Crystal record: LiTaO2 (P63/mmc)

The starting structure is a calculated one from the Alexandria database (agm002158401).

Method
The geometry is from PBEsol (Quantum ESPRESSO, 50 Ry cutoff) under symmetry constraints. Values from the hybrid HSE06 (VASP), the machine-learned potential SevenNet-0+D3(BJ) and r2SCAN (VASP) follow a separate relaxation.

Computing times, on virtual CPUs of a shared Intel Xeon server
Method | k-points | One run
PBEsol (Quantum ESPRESSO) | 11×11×3 | 1.9 min on 1 CPU
r2SCAN (VASP) | 11×11×3 | not given
rMGGAC (VASP) | 11×11×3 | not given
DD-r2SCANH (VASP) | 6×6×2 | not given
HSE06 (VASP) | 6×6×2 | not given
RPA@r2SCAN (VASP) | n/a | not given
SevenNet-0+D3(BJ) | n/a | under 1 s on 1 CPU
One run is the wall time to compute the 8-atom cell from scratch, at fixed geometry with those k-points, plus any analysis of its bands, orbitals and charges, which differs between methods. One run of DD-r2SCANH (VASP) leaves out the run for its permittivity. Semilocal runs correct the energies, forces and stresses of HSE06 (VASP) for a coarse k-mesh, and a single run's time leaves them out. The RPA's time for a cell covers about twenty starts of its program, on the primitive cell and several k-meshes, which count as one run.

The HSE06 k-mesh is coarse, which can put its gap about 0.05 eV off.

Properties
Property | PBEsol | HSE06 | SevenNet-0+D3(BJ) | r2SCAN
Band gap (eV) | 1.91 | 2.73 | n/a | 2.11
Formation energy (eV/atom) | −2.480 | −2.502 | −2.421 | −2.623
Volume per atom (Å³) | 9.40 | 9.44 | 9.45 | 9.50
Bulk modulus (GPa) | 173 | n/a | 181 | n/a
Harmonic-mean electron mass (m_e) | 1.387 | 1.698 | n/a | 1.629
Harmonic-mean hole mass (m_e) | 0.64 | 0.63 | n/a | 0.67
Shear modulus (GPa) | 115 | n/a | 54 | n/a
Debye temperature from elasticity (K) | 538 | n/a | 376 | n/a
Highest TO phonon at Γ (cm⁻¹) | 682 | n/a | 784 | n/a

In PBEsol the gap is nearly direct; the valence edge is mainly Ta d and O p; the conduction edge is mainly Ta d and O p.

Stability
At 0 K, PBEsol finds no imaginary vibration at the zone centre, though SevenNet-0+D3(BJ) finds it unstable, with imaginary vibration in a supercell of 32 atoms (down to 98i cm⁻¹). The RPA's numerical error is about 5 meV per atom in a crystal with a clear gap and 15 in one without, or at times three times that, so it doesn't resolve smaller differences. In RPA@r2SCAN (VASP), at the PBEsol geometry and so with some strain energy, this crystal's formation energy from the elements is −2.575 eV/atom.

Structure
The crystal is hexagonal, P63/mmc (No. 194), with a = 2.884 Å, c = 10.439 Å. Its sites are Li 2a (0, 0, 0); O 4f (2/3, 1/3, 0.1226); Ta 2c (1/3, 2/3, 1/4). Li has 6 O at 2.10 Å; Ta has 6 O at 2.13 Å.